Relaxed structures: MnB

Films of MnB with (001) faces were cut to different thicknesses. Each has the bulk's composition, and bare surfaces. The in-plane lattice was held at the bulk's, and all atoms relaxed.

MnB (Pnma), spin-polarized, relaxed in PBE (VASP):
{"group": "Pnma", "cell": {"a": 5.442, "b": 2.981, "c": 4.112}, "sites": [["B", "4c", 0.0335, 0.25, 0.3849], ["Mn", "4c", 0.1755, 0.25, 0.877]]}

The (001) surface of MnB (Pnma), 4.1 Å film, spin-polarized, relaxed in PBE (VASP) (doubtful):
8
Lattice="5.4416 0 0 0 2.9806 0 0 0 16.0673" pbc="T T F"
Mn 3.644 0.745 6.626
B 5.209 2.235 6.558
B 0.373 0.745 6.949
Mn 1.658 2.235 7.518
Mn 4.378 2.235 8.549
B 3.093 0.745 9.118
Mn 0.923 0.745 9.441
B 2.488 2.235 9.51

The (001) surface of MnB (Pnma), 6.2 Å film, spin-polarized, relaxed in PBE (VASP):
12
Lattice="5.4416 0 0 0 2.9806 0 0 0 18.1233" pbc="T T F"
Mn 3.764 0.745 6.574
B 5.25 2.235 6.652
B 0.304 0.745 7.311
Mn 1.772 2.235 7.524
B 2.929 0.745 8.595
Mn 4.448 2.235 8.613
Mn 0.994 0.745 9.51
B 2.513 2.235 9.528
Mn 3.67 0.745 10.599
B 5.138 2.235 10.813
B 0.192 0.745 11.471
Mn 1.677 2.235 11.55

The (001) surface of MnB (Pnma), 8.2 Å film, spin-polarized, relaxed in PBE (VASP):
16
Lattice="5.4416 0 0 0 2.9806 0 0 0 20.1793" pbc="T T F"
Mn 3.743 0.745 6.59
B 5.234 2.235 6.64
B 0.29 0.745 7.281
Mn 1.756 2.235 7.533
B 2.9 0.745 8.617
Mn 4.405 2.235 8.592
Mn 0.939 0.745 9.549
B 2.499 2.235 9.549
Mn 3.66 0.745 10.631
B 5.22 2.235 10.63
B 0.18 0.745 11.562
Mn 1.684 2.235 11.587
Mn 4.476 2.235 12.646
B 3.011 0.745 12.899
B 2.513 2.235 13.539
Mn 1.022 0.745 13.589
